Ba2CaF6 (Immm)

The starting structure is a calculated one from the Alexandria database (agm003488133).

Method
We optimised the atoms and lattice with plane-wave r2SCAN in our DFT code, keeping the symmetry. For comparison we relaxed it with the hybrid HSE06 (our DFT code), PBEsol (our DFT code) and the machine-learned potential PET-MAD-S 1.6.

Computing times, on virtual CPUs of a shared AMD EPYC server
Method | k-points | One run
r2SCAN (our DFT code) | 7×7×7 | 69 s on 1 CPU
r2SCAN (VASP) | 7×7×7 | not given
PBEsol (our DFT code) | 7×7×7 | 39 s on 1 CPU
r2SCAN-L (VASP) | 7×7×7 | not given
r2SCAN+SOC (our DFT code) | 7×7×7 | 54 s on 2 CPUs
HSE06 (our DFT code) | 7×7×7 | 40 s on 6 CPUs
HISS (our DFT code) | 4×4×4 | 71 s on 1 CPU
PET-MAD-S 1.6 | n/a | under 1 s on 1 CPU
One run is the wall time to compute the 9-atom cell from scratch, at fixed geometry with those k-points, plus any analysis of its bands, orbitals and charges, which differs between methods. Semilocal runs correct the energies, forces and stresses of HISS (our DFT code) for a coarse k-mesh, and a single run's time leaves them out.

Properties
Property | r2SCAN | HSE06 | PBEsol | PET-MAD-S 1.6
Band gap (eV) | 7.29 | 8.64 | 6.68 | n/a
Formation energy (eV/atom) | −4.162 | −4.015 | −3.886 | −4.195
Volume per atom (Å³) | 17.55 | 17.72 | 17.18 | 17.54
Bulk modulus (GPa) | n/a | n/a | 67 | 67
Harmonic-mean electron mass (m_e) | 0.531 | n/a | 0.506 | n/a
Shear modulus (GPa) | n/a | n/a | 25 | 26
Debye temperature from elasticity (K) | n/a | n/a | 299 | 307
Highest TO phonon at Γ (cm⁻¹) | n/a | n/a | 331 | 334

In r2SCAN the gap is indirect; the valence edge is mainly F p.

Stability
At 0 K, PBEsol finds no imaginary vibration at the zone centre.

Structure
data_Ba2CaF6
_symmetry_space_group_name_H-M 'Immm'
_symmetry_Int_Tables_number 71
_cell_length_a 4.217
_cell_length_b 5.993
_cell_length_c 12.498
_cell_angle_alpha 90
_cell_angle_beta 90
_cell_angle_gamma 90
loop_
_atom_site_label
_atom_site_fract_x
_atom_site_fract_y
_atom_site_fract_z
F1 0.5 0.222 0
F2 0 0.2346 0.1537
Ca1 0 0 0
Ba1 0 0 0.3368

Ba has 8 F at 2.63 to 2.69 Å; Ca has 8 F at 2.38 to 2.49 Å.